Crystal record: Nb2VFe9 (P63mc)

The starting structure is that of NbCo3 (P63mc), with the Nb on one of its sites replaced by V, and Co replaced by Fe.

Method
VASP relaxed the atoms and the lattice in PBE, with PBE PAW potentials (V_pv, Fe_pv, Nb_pv), a 520 eV cutoff, Gaussian smearing of 0.1 eV and 7×7×2 k-points along the computed cell's own vectors. The spins are collinear and spin–orbit coupling is left out, so no moment has an orbital part. An atom's moment is the part within a sphere round it, so the atoms' moments needn't add up to the cell's. In a test, such moments on V to Ni lay typically 0.2 to 0.4 μB from measured ordered moments.

Computing times, on virtual CPUs of a shared server
Method | k-points | Work | Runs | Total CPU time
PBE (VASP) | 7×7×2 | 1 cell of 24 atoms, relaxed | 3 | 4.1 h
A total includes any relaxation, mostly from another method's geometry, and further runs for band edges, spin states, other properties or references, whose cells and meshes can differ.

The PBE formation energy is against the pure elements, each relaxed by the same method, and has no fitted corrections. In a test on known compounds, such values lay typically 0.05 eV per atom from measured enthalpies, and over 0.18 in one case of ten. It doesn't show whether the crystal is stable against other compounds.

Results
Net spin moment of the 24-atom cell: PBE gives 25.96 μB
Formation energy: PBE gives −0.078 eV/atom
Volume: PBE gives 12.54 Å³ per atom

In PBE the state given has antiparallel spins that don't cancel, and no gap or one of under 0.1 eV. Its spins started with sizes of 2.5 μB on V and 3 μB on Fe. The crystal was relaxed from a start with parallel spins. No other order was tried, so the true one is left open. The relaxation kept the symmetry of the atoms and their starting spins. Any distortions of under 0.02 Å were then averaged out.

Structure
The crystal is hexagonal (P63mc). Its 24-atom cell in extended XYZ format, in Å:
24
Lattice="4.741 0 0 -2.3705 4.1058 0 0 0 15.4603" pbc="T T T"
V 0 0 1.399
V 0 0 9.129
Fe 3.554 2.052 7.743
Fe 0 1.349 3.853
Fe 0 2.737 13.072
Fe -1.202 3.431 3.853
Fe 2.371 2.757 11.583
Fe 0 2.737 5.795
Fe 3.573 0.675 11.583
Fe 1.187 2.052 7.743
Fe 1.202 3.431 3.853
Fe -1.184 2.054 0.013
Fe 2.371 1.369 5.342
Fe 2.371 1.369 9.655
Fe 1.168 0.675 11.583
Fe 2.371 0.002 7.743
Fe 0 2.737 1.925
Fe 1.184 2.054 0.013
Fe 2.371 1.369 13.525
Fe 0 4.104 0.013
Nb 2.371 1.369 2.49
Nb 0 0 13.967
Nb 0 0 6.237
Nb 0 2.737 10.22

Spin moments in μB, in the same order of atoms:
PBE: −1.33 −1.33 1.64 1.66 2.70 1.66 1.66 1.73 1.66 1.64 1.66 1.64 2.70 1.53 1.66 1.64 1.53 1.64 1.73 1.64 −0.55 −0.51 −0.51 −0.55